Relaxed structures: BN

In BN, every N atom was replaced by P, As or Sb. Each began in the structure of BN, and the atoms and the lattice relaxed within its symmetry.

BSb (P63/mmc), relaxed in r2SCAN+rVV10 (VASP) (doubtful: two programs disagree under rev-vdW-DF2):
{"group": "P6_3/mmc", "cell": {"a": 3.72, "c": 7.823}, "sites": [["B", "2b", 0, 0, 0.25], ["Sb", "2d", "1/3", "2/3", 0.75]]}

BSb (P63/mmc), relaxed in LDA (CP2K):
{"group": "P6_3/mmc", "cell": {"a": 3.674, "c": 7.58}, "sites": [["B", "2b", 0, 0, 0.25], ["Sb", "2d", "1/3", "2/3", 0.75]]}
